Relaxed structures: Mo3WS8

Biaxial strain was applied to Mo3WS8 in the (010) plane. Positive strain is tensile. Indices refer to the conventional cell of the ordered crystal (Imm2). On the hexagonal axes of the simpler crystal in which W and Mo aren't told apart, (010) is of the type {0001}. The atoms and the rest of the lattice relaxed, so that the only stress is the imposed one.

Mo3WS8 (Imm2), -2% biaxial strain in the (010) plane, relaxed in r2SCAN+D3(BJ) (VASP):
{"group": "Imm2", "cell": {"a": 3.106, "b": 24.866, "c": 5.38}, "sites": [["Mo", "2b", 0, 0.5, 0.3324], ["Mo", "4d", 0, 0.25, 0.6667], ["S", "4d", 0, 0.0635, 0.6665], ["S", "4d", 0, 0.1867, 0.3334], ["S", "4d", 0, 0.3133, 0.3334], ["S", "4d", 0, 0.4365, 0.6667], ["W", "2a", 0, 0, 0.3342]]}

Mo3WS8 (Imm2), -2% biaxial strain in the (010) plane, relaxed in rev-vdW-DF2 (Quantum ESPRESSO):
{"group": "Imm2", "cell": {"a": 3.106, "b": 24.936, "c": 5.38}, "sites": [["Mo", "2b", 0, 0.5, 0.3326], ["Mo", "4d", 0, 0.25, 0.6667], ["S", "4d", 0, 0.064, 0.6669], ["S", "4d", 0, 0.1862, 0.3334], ["S", "4d", 0, 0.3138, 0.3333], ["S", "4d", 0, 0.436, 0.6663], ["W", "2a", 0, 0, 0.3341]]}

Mo3WS8 (Imm2), -2% biaxial strain in the (010) plane, relaxed in optB88-vdW (CP2K):
{"group": "Imm2", "cell": {"a": 3.141, "b": 25.191, "c": 5.44}, "sites": [["Mo", "2b", 0, 0.5, 0.332], ["Mo", "4d", 0, 0.25, 0.667], ["S", "4d", 0, 0.0635, 0.6652], ["S", "4d", 0, 0.1865, 0.3336], ["S", "4d", 0, 0.3135, 0.3336], ["S", "4d", 0, 0.4367, 0.6675], ["W", "2a", 0, 0, 0.3342]]}

Mo3WS8 (Imm2), -1% biaxial strain in the (010) plane, relaxed in r2SCAN+D3(BJ) (VASP):
{"group": "Imm2", "cell": {"a": 3.138, "b": 24.768, "c": 5.435}, "sites": [["Mo", "2b", 0, 0.5, 0.6677], ["Mo", "4d", 0, 0.25, 0.3333], ["S", "4d", 0, 0.0633, 0.3337], ["S", "4d", 0, 0.1869, 0.6666], ["S", "4d", 0, 0.3131, 0.6666], ["S", "4d", 0, 0.4367, 0.3331], ["W", "2a", 0, 0, 0.6657]]}

Mo3WS8 (Imm2), -1% biaxial strain in the (010) plane, relaxed in rev-vdW-DF2 (Quantum ESPRESSO):
{"group": "Imm2", "cell": {"a": 3.138, "b": 24.83, "c": 5.435}, "sites": [["Mo", "2b", 0, 0.5, 0.3325], ["Mo", "4d", 0, 0.25, 0.6667], ["S", "4d", 0, 0.0638, 0.6667], ["S", "4d", 0, 0.1864, 0.3335], ["S", "4d", 0, 0.3136, 0.3334], ["S", "4d", 0, 0.4362, 0.6664], ["W", "2a", 0, 0, 0.3342]]}

Mo3WS8 (Imm2), -1% biaxial strain in the (010) plane, relaxed in optB88-vdW (CP2K):
{"group": "Imm2", "cell": {"a": 3.173, "b": 25.071, "c": 5.496}, "sites": [["Mo", "2b", 0, 0.5, 0.332], ["Mo", "4d", 0, 0.25, 0.6669], ["S", "4d", 0, 0.0634, 0.6651], ["S", "4d", 0, 0.1866, 0.3336], ["S", "4d", 0, 0.3134, 0.3336], ["S", "4d", 0, 0.4369, 0.6677], ["W", "2a", 0, 0, 0.3343]]}

Mo3WS8 (Imm2), +1% biaxial strain in the (010) plane, relaxed in r2SCAN+D3(BJ) (VASP):
{"group": "Imm2", "cell": {"a": 3.201, "b": 24.584, "c": 5.545}, "sites": [["Mo", "2b", 0, 0.5, 0.3321], ["Mo", "4d", 0, 0.25, 0.6667], ["S", "4d", 0, 0.063, 0.666], ["S", "4d", 0, 0.1872, 0.3334], ["S", "4d", 0, 0.3128, 0.3334], ["S", "4d", 0, 0.4371, 0.6672], ["W", "2a", 0, 0, 0.3345]]}

Mo3WS8 (Imm2), +1% biaxial strain in the (010) plane, relaxed in rev-vdW-DF2 (Quantum ESPRESSO):
{"group": "Imm2", "cell": {"a": 3.201, "b": 24.621, "c": 5.544}, "sites": [["Mo", "2b", 0, 0.5, 0.6676], ["Mo", "4d", 0, 0.25, 0.3333], ["S", "4d", 0, 0.0635, 0.3335], ["S", "4d", 0, 0.1867, 0.6666], ["S", "4d", 0, 0.3133, 0.6667], ["S", "4d", 0, 0.4366, 0.3332], ["W", "2a", 0, 0, 0.6656]]}

Mo3WS8 (Imm2), +1% biaxial strain in the (010) plane, relaxed in optB88-vdW (CP2K):
{"group": "Imm2", "cell": {"a": 3.237, "b": 24.847, "c": 5.607}, "sites": [["Mo", "2b", 0, 0.5, 0.6681], ["Mo", "4d", 0, 0.25, 0.3331], ["S", "4d", 0, 0.0631, 0.3353], ["S", "4d", 0, 0.1869, 0.6665], ["S", "4d", 0, 0.3131, 0.6665], ["S", "4d", 0, 0.4371, 0.3318], ["W", "2a", 0, 0, 0.6655]]}

Mo3WS8 (Imm2), +2% biaxial strain in the (010) plane, relaxed in r2SCAN+D3(BJ) (VASP):
{"group": "Imm2", "cell": {"a": 3.233, "b": 24.494, "c": 5.6}, "sites": [["Mo", "2b", 0, 0.5, 0.3321], ["Mo", "4d", 0, 0.25, 0.6667], ["S", "4d", 0, 0.0628, 0.6658], ["S", "4d", 0, 0.1874, 0.3334], ["S", "4d", 0, 0.3126, 0.3333], ["S", "4d", 0, 0.4373, 0.6675], ["W", "2a", 0, 0, 0.3347]]}

Mo3WS8 (Imm2), +2% biaxial strain in the (010) plane, relaxed in rev-vdW-DF2 (Quantum ESPRESSO):
{"group": "Imm2", "cell": {"a": 3.233, "b": 24.517, "c": 5.599}, "sites": [["Mo", "2b", 0, 0.5, 0.3323], ["Mo", "4d", 0, 0.25, 0.6667], ["S", "4d", 0, 0.0633, 0.6663], ["S", "4d", 0, 0.1869, 0.3334], ["S", "4d", 0, 0.3131, 0.3333], ["S", "4d", 0, 0.4367, 0.667], ["W", "2a", 0, 0, 0.3345]]}

Mo3WS8 (Imm2), +2% biaxial strain in the (010) plane, relaxed in optB88-vdW (CP2K):
{"group": "Imm2", "cell": {"a": 3.269, "b": 24.741, "c": 5.662}, "sites": [["Mo", "2b", 0, 0.5, 0.3324], ["Mo", "4d", 0, 0.25, 0.6662], ["S", "4d", 0, 0.063, 0.6651], ["S", "4d", 0, 0.187, 0.3329], ["S", "4d", 0, 0.313, 0.3329], ["S", "4d", 0, 0.4373, 0.6691], ["W", "2a", 0, 0, 0.3353]]}

Mo3WS8 (Imm2), +2% biaxial strain in the (010) plane, other dimensions held, relaxed in r2SCAN+D3(BJ) (VASP):
{"group": "Imm2", "cell": {"a": 3.233, "b": 24.677, "c": 5.6}, "sites": [["Mo", "2b", 0, 0.5, 0.3321], ["Mo", "4d", 0, 0.25, 0.6666], ["S", "4d", 0, 0.0624, 0.6659], ["S", "4d", 0, 0.1878, 0.3333], ["S", "4d", 0, 0.3122, 0.3333], ["S", "4d", 0, 0.4378, 0.6675], ["W", "2a", 0, 0, 0.3347]]}

Mo3WS8 (Imm2), +2% biaxial strain in the (010) plane, other dimensions held, relaxed in rev-vdW-DF2 (Quantum ESPRESSO):
{"group": "Imm2", "cell": {"a": 3.233, "b": 24.728, "c": 5.599}, "sites": [["Mo", "2b", 0, 0.5, 0.3323], ["Mo", "4d", 0, 0.25, 0.6666], ["S", "4d", 0, 0.0628, 0.6663], ["S", "4d", 0, 0.1874, 0.3333], ["S", "4d", 0, 0.3126, 0.3333], ["S", "4d", 0, 0.4372, 0.6671], ["W", "2a", 0, 0, 0.3345]]}

Mo3WS8 (Imm2), +2% biaxial strain in the (010) plane, other dimensions held, relaxed in optB88-vdW (CP2K):
{"group": "Imm2", "cell": {"a": 3.269, "b": 24.961, "c": 5.662}, "sites": [["Mo", "2b", 0, 0.5, 0.3325], ["Mo", "4d", 0, 0.25, 0.6661], ["S", "4d", 0, 0.0625, 0.6652], ["S", "4d", 0, 0.1875, 0.3328], ["S", "4d", 0, 0.3125, 0.3328], ["S", "4d", 0, 0.4378, 0.6692], ["W", "2a", 0, 0, 0.3354]]}
